Relaxed structures: BaMg2FeH8

Films of BaMg2FeH8 with (10-10) faces were cut to different thicknesses. Each has the bulk's composition, and bare surfaces. The in-plane lattice was held at the bulk's, and all atoms relaxed.

BaMg2FeH8 (P-3m1), relaxed in HSE06 (our DFT code):
{"group": "P-3m1", "cell": {"a": 4.526, "c": 6.878}, "sites": [["Ba", "1a", 0, 0, 0], ["Fe", "1b", 0, 0, 0.5], ["H", "2d", "1/3", "2/3", 0.1123], ["H", "6i", 0.1608, 0.3216, 0.6365], ["Mg", "2d", "1/3", "2/3", 0.3898]]}

BaMg2FeH8 (P-3m1), relaxed in PBEsol (our DFT code):
{"group": "P-3m1", "cell": {"a": 4.503, "c": 6.847}, "sites": [["Ba", "1a", 0, 0, 0], ["Fe", "1b", 0, 0, 0.5], ["H", "2d", "1/3", "2/3", 0.1058], ["H", "6i", 0.1595, 0.3189, 0.6385], ["Mg", "2d", "1/3", "2/3", 0.3865]]}

BaMg2FeH8 (P-3m1), relaxed in LDA (VASP):
{"group": "P-3m1", "cell": {"a": 4.458, "c": 6.781}, "sites": [["Ba", "1a", 0, 0, 0], ["Fe", "1b", 0, 0, 0.5], ["H", "2d", "1/3", "2/3", 0.1049], ["H", "6i", 0.1602, 0.3203, 0.6393], ["Mg", "2d", "1/3", "2/3", 0.3864]]}

The (10-10) surface of BaMg2FeH8 (P-3m1), 3.9 Å film, relaxed in HSE06 (our DFT code):
12
Lattice="4.5265 0 0 0 6.8775 0 0 0 15.6" pbc="T T F"
H 0 0.748 6.481
H 2.263 2.454 6.529
Mg 0 2.565 6.792
H 1.179 4.342 7.061
H 3.347 4.342 7.061
Ba 2.263 0 7.8
Fe 2.263 3.439 7.8
H 1.179 2.535 8.539
H 3.347 2.535 8.539
Mg 0 4.312 8.808
H 2.263 4.424 9.071
H 0 6.129 9.119

The (10-10) surface of BaMg2FeH8 (P-3m1), 3.9 Å film, relaxed in PBEsol (our DFT code):
12
Lattice="4.5034 0 0 0 6.8472 0 0 0 15.6" pbc="T T F"
H 0 0.706 6.489
H 2.252 2.443 6.55
Mg 0 2.54 6.786
H 1.208 4.333 7.043
H 3.296 4.333 7.043
Ba 2.252 0 7.8
Fe 2.252 3.424 7.8
H 1.208 2.514 8.557
H 3.296 2.514 8.557
Mg 0 4.307 8.814
H 2.252 4.405 9.05
H 0 6.141 9.111

The (10-10) surface of BaMg2FeH8 (P-3m1), 3.9 Å film, relaxed in r2SCAN (our DFT code):
12
Lattice="4.5326 0 0 0 6.9113 0 0 0 15.6" pbc="T T F"
H 0 0.76 6.47
H 2.266 2.48 6.536
Mg 0 2.58 6.783
H 1.19 4.359 7.066
H 3.342 4.359 7.066
Ba 2.266 0 7.8
Fe 2.266 3.456 7.8
H 1.19 2.552 8.534
H 3.342 2.552 8.534
Mg 0 4.331 8.817
H 2.266 4.432 9.064
H 0 6.152 9.13

The (10-10) surface of BaMg2FeH8 (P-3m1), 3.9 Å film, relaxed in LDA (VASP):
12
Lattice="4.4579 0 0 0 6.7811 0 0 0 15.6" pbc="T T F"
H 0 0.693 6.499
H 2.229 2.413 6.559
Mg 0 2.518 6.791
H 1.193 4.299 7.05
H 3.265 4.299 7.05
Ba 2.229 0 7.8
Fe 2.229 3.391 7.8
H 1.193 2.482 8.551
H 3.265 2.482 8.551
Mg 0 4.263 8.809
H 2.229 4.368 9.041
H 0 6.088 9.101

The (10-10) surface of BaMg2FeH8 (P-3m1), 7.8 Å film, relaxed in HSE06 (our DFT code):
24
Lattice="4.5265 0 0 0 6.8775 0 0 0 19.5001" pbc="T T F"
H 0 0.81 6.41
H 2.263 2.476 6.499
Mg 0 2.633 6.777
H 1.176 4.321 7.124
H 3.351 4.321 7.124
Ba 2.263 6.828 7.704
Fe 2.263 3.394 7.808
H 1.178 2.458 8.468
H 3.349 2.458 8.468
H 2.263 4.374 9.037
Mg 0 4.251 9.132
H 0 6.162 9.105
H 2.263 0.715 10.395
Mg 2.263 2.627 10.368
H 0 2.503 10.463
H 1.085 4.42 11.032
H 3.441 4.42 11.032
Fe 0 3.484 11.692
Ba 0 0.049 11.796
H 1.088 2.556 12.376
H 3.439 2.556 12.376
Mg 2.263 4.244 12.723
H 0 4.401 13.001
H 2.263 6.068 13.09

The (10-10) surface of BaMg2FeH8 (P-3m1), 7.8 Å film, relaxed in PBEsol (our DFT code):
24
Lattice="4.5034 0 0 0 6.8472 0 0 0 19.5001" pbc="T T F"
H 0 0.769 6.427
H 2.252 2.478 6.517
Mg 0 2.606 6.775
H 1.198 4.319 7.121
H 3.306 4.319 7.121
Ba 2.252 6.809 7.728
Fe 2.252 3.384 7.816
H 1.184 2.441 8.472
H 3.32 2.441 8.472
H 2.252 4.382 9.021
Mg 0 4.246 9.128
H 0 6.181 9.118
H 2.252 0.666 10.382
Mg 2.252 2.601 10.372
H 0 2.465 10.479
H 1.068 4.407 11.028
H 3.435 4.407 11.028
Fe 0 3.463 11.684
Ba 0 0.038 11.772
H 1.054 2.528 12.379
H 3.449 2.528 12.379
Mg 2.252 4.241 12.725
H 0 4.369 12.983
H 2.252 6.078 13.073

The (10-10) surface of BaMg2FeH8 (P-3m1), 7.8 Å film, relaxed in r2SCAN (our DFT code):
24
Lattice="4.5326 0 0 0 6.9113 0 0 0 19.5001" pbc="T T F"
H 0 0.823 6.397
H 2.266 2.506 6.503
Mg 0 2.647 6.772
H 1.186 4.34 7.123
H 3.347 4.34 7.123
Ba 2.266 6.862 7.699
Fe 2.266 3.416 7.806
H 1.187 2.482 8.46
H 3.346 2.482 8.46
H 2.266 4.395 9.026
Mg 0 4.278 9.136
H 0 6.194 9.106
H 2.266 0.717 10.394
Mg 2.266 2.633 10.364
H 0 2.516 10.474
H 1.08 4.429 11.04
H 3.453 4.429 11.04
Fe 0 3.496 11.694
Ba 0 0.049 11.801
H 1.081 2.571 12.377
H 3.452 2.571 12.377
Mg 2.266 4.264 12.728
H 0 4.406 12.997
H 2.266 6.088 13.103

The (10-10) surface of BaMg2FeH8 (P-3m1), 7.8 Å film, relaxed in LDA (VASP):
24
Lattice="4.4579 0 0 0 6.7811 0 0 0 19.5001" pbc="T T F"
H 0 0.756 6.46
H 2.229 2.45 6.546
Mg 0 2.584 6.8
H 1.18 4.289 7.15
H 3.278 4.289 7.15
Ba 2.229 6.747 7.748
Fe 2.229 3.354 7.836
H 1.168 2.413 8.488
H 3.29 2.413 8.488
H 2.229 4.347 9.034
Mg 0 4.206 9.133
H 0 6.129 9.131
H 2.229 0.652 10.369
Mg 2.229 2.576 10.367
H 0 2.435 10.466
H 1.061 4.368 11.012
H 3.397 4.368 11.012
Fe 0 3.427 11.665
Ba 0 0.035 11.753
H 1.049 2.492 12.35
H 3.409 2.492 12.35
Mg 2.229 4.197 12.7
H 0 4.331 12.955
H 2.229 6.025 13.04

The (10-10) surface of BaMg2FeH8 (P-3m1), 11.7 Å film, relaxed in HSE06 (our DFT code):
36
Lattice="4.5265 0 0 0 6.8775 0 0 0 23.4001" pbc="T T F"
H 0 0.817 6.393
H 2.263 2.48 6.495
Mg 0 2.637 6.768
H 1.176 4.322 7.117
H 3.35 4.322 7.117
Ba 2.263 6.832 7.688
Fe 2.263 3.397 7.803
H 1.178 2.461 8.463
H 3.348 2.461 8.463
H 2.263 4.379 9.037
Mg 0 4.236 9.117
H 0 6.135 9.057
H 2.263 0.738 10.351
H 0 2.502 10.443
Mg 2.263 2.663 10.387
H 1.094 4.38 11.075
H 3.433 4.38 11.075
Ba 0 0 11.7
Fe 0 3.439 11.7
H 1.094 2.498 12.325
H 3.433 2.498 12.325
Mg 2.263 4.214 13.013
H 0 4.375 12.957
H 2.263 6.139 13.049
H 0 0.743 14.343
Mg 0 2.642 14.283
H 2.263 2.499 14.363
H 1.178 4.416 14.937
H 3.348 4.416 14.937
Fe 2.263 3.48 15.597
Ba 2.263 0.046 15.712
H 1.176 2.555 16.284
H 3.35 2.555 16.284
Mg 0 4.241 16.632
H 2.263 4.397 16.905
H 0 6.061 17.007

The (10-10) surface of BaMg2FeH8 (P-3m1), 11.7 Å film, relaxed in PBEsol (our DFT code):
36
Lattice="4.5034 0 0 0 6.8472 0 0 0 23.4001" pbc="T T F"
H 0 0.784 6.414
H 2.252 2.489 6.522
Mg 0 2.615 6.777
H 1.198 4.326 7.125
H 3.306 4.326 7.125
Ba 2.252 6.816 7.719
Fe 2.252 3.392 7.822
H 1.185 2.447 8.476
H 3.318 2.447 8.476
H 2.252 4.392 9.03
Mg 0 4.241 9.125
H 0 6.159 9.068
H 2.252 0.692 10.348
Mg 2.252 2.636 10.393
H 0 2.479 10.457
H 1.08 4.374 11.084
H 3.423 4.374 11.084
Ba 0 0 11.7
Fe 0 3.424 11.7
H 1.08 2.473 12.316
H 3.423 2.473 12.316
H 0 4.368 12.943
Mg 2.252 4.211 13.007
H 2.252 6.155 13.052
H 0 0.688 14.332
Mg 0 2.606 14.275
H 2.252 2.455 14.37
H 1.185 4.401 14.924
H 3.318 4.401 14.924
Fe 2.252 3.455 15.578
Ba 2.252 0.031 15.681
H 1.198 2.522 16.275
H 3.306 2.522 16.275
Mg 0 4.232 16.624
H 2.252 4.358 16.878
H 0 6.064 16.986

The (10-10) surface of BaMg2FeH8 (P-3m1), 11.7 Å film, relaxed in r2SCAN (our DFT code):
36
Lattice="4.5326 0 0 0 6.9113 0 0 0 23.4001" pbc="T T F"
H 0 0.83 6.376
H 2.266 2.509 6.496
Mg 0 2.65 6.76
H 1.186 4.341 7.114
H 3.347 4.341 7.114
Ba 2.266 6.865 7.68
Fe 2.266 3.418 7.799
H 1.187 2.485 8.453
H 3.345 2.485 8.453
H 2.266 4.399 9.023
Mg 0 4.263 9.118
H 0 6.166 9.052
H 2.266 0.742 10.347
H 0 2.522 10.449
Mg 2.266 2.671 10.383
H 1.088 4.393 11.078
H 3.444 4.393 11.078
Ba 0 0 11.7
Fe 0 3.456 11.7
H 1.088 2.518 12.322
H 3.444 2.518 12.322
Mg 2.266 4.24 13.017
H 0 4.389 12.951
H 2.266 6.169 13.053
H 0 0.745 14.348
Mg 0 2.648 14.283
H 2.266 2.512 14.377
H 1.187 4.426 14.947
H 3.345 4.426 14.947
Fe 2.266 3.493 15.601
Ba 2.266 0.046 15.72
H 1.186 2.57 16.286
H 3.347 2.57 16.286
Mg 0 4.262 16.64
H 2.266 4.402 16.904
H 0 6.082 17.024

The (10-10) surface of BaMg2FeH8 (P-3m1), 11.7 Å film, relaxed in LDA (VASP):
36
Lattice="4.4579 0 0 0 6.7811 0 0 0 23.4001" pbc="T T F"
H 0 0.761 6.467
H 2.229 2.45 6.571
Mg 0 2.583 6.822
H 1.181 4.285 7.172
H 3.277 4.285 7.172
Ba 2.229 6.745 7.757
Fe 2.229 3.352 7.861
H 1.17 2.41 8.513
H 3.288 2.41 8.513
Mg 0 4.195 9.149
H 2.229 4.348 9.062
H 0 6.1 9.096
H 2.229 0.676 10.358
Mg 2.229 2.607 10.407
H 0 2.448 10.465
H 1.074 4.337 11.087
H 3.384 4.337 11.087
Ba 0 0 11.7
Fe 0 3.391 11.7
H 1.074 2.444 12.313
H 3.384 2.444 12.313
H 0 4.333 12.935
Mg 2.229 4.174 12.993
H 2.229 6.106 13.042
H 0 0.681 14.304
H 2.229 2.434 14.338
Mg 0 2.586 14.251
H 1.17 4.371 14.887
H 3.288 4.371 14.887
Fe 2.229 3.429 15.539
Ba 2.229 0.036 15.643
H 1.181 2.496 16.228
H 3.277 2.496 16.228
Mg 0 4.198 16.579
H 2.229 4.331 16.829
H 0 6.02 16.933
